Crystal record: Sr4Zr3SnO12 (P4/m)

This crystal was modelled from SrTiO3 (I4/mcm) by replacing Ti by Sn, then replacing 75% of the Sn by Zr in an ordered pattern.

The geometry is from PBE (our DFT code, 420 eV cutoff) under symmetry constraints. Single-point runs followed with the hybrid PBE0@PBE (GPAW). Values from the machine-learned potential SevenNet-0+D3(BJ) follow a separate relaxation.

Computing times, on virtual CPUs of a shared Intel Xeon (Granite Rapids) server
Method | k-points | One run
PBE (our DFT code) | 4×4×3 | 28 s on 1 CPU
PBE0@PBE (GPAW) | 2×2×2 | not given
SevenNet-0+D3(BJ) | n/a | under 1 s on 1 CPU
One run is the wall time to compute the 20-atom cell from scratch, at fixed geometry with those k-points, plus any analysis of its bands, orbitals and charges, which differs between methods.

The crystal is tetragonal (P4/m). Its primitive cell in extended XYZ format, in Å:
20
Lattice="-5.7964 0 0 0 -5.7964 0 0 0 8.365" pbc="T T T"
O -1.109 -4.007 4.183
O -4.05 -1.141 0
O -4.656 -4.05 0
O -1.789 -1.109 4.183
O -4.007 -4.688 4.183
O -1.141 -1.747 0
O -1.747 -4.656 0
O -4.688 -1.789 4.183
O 0 0 6.279
O -2.898 -2.898 2.091
O 0 0 2.086
O -2.898 -2.898 6.274
Sn 0 0 0
Zr -2.898 -2.898 4.183
Zr 0 0 4.183
Zr -2.898 -2.898 0
Sr 0 -2.898 2.084
Sr -2.898 0 6.281
Sr -2.898 0 2.084
Sr 0 -2.898 6.281

At 0 K, PBE finds it unstable, with imaginary vibration at the zone centre (down to 86i cm⁻¹).

Property | Method and value
Band gap (eV) | PBE gives 3.82, PBE0@PBE gives 6.37
Formation energy (eV/atom) | PBE gives −3.015, SevenNet-0+D3(BJ) gives −3.121
Volume per atom (Å³) | PBE gives 14.05, SevenNet-0+D3(BJ) gives 13.97
Harmonic-mean electron mass (m_e) | PBE gives 0.491

In PBE the gap is direct in this ordered cell; the valence edge is mainly O p; the conduction edge is mainly Sn s and Zr d.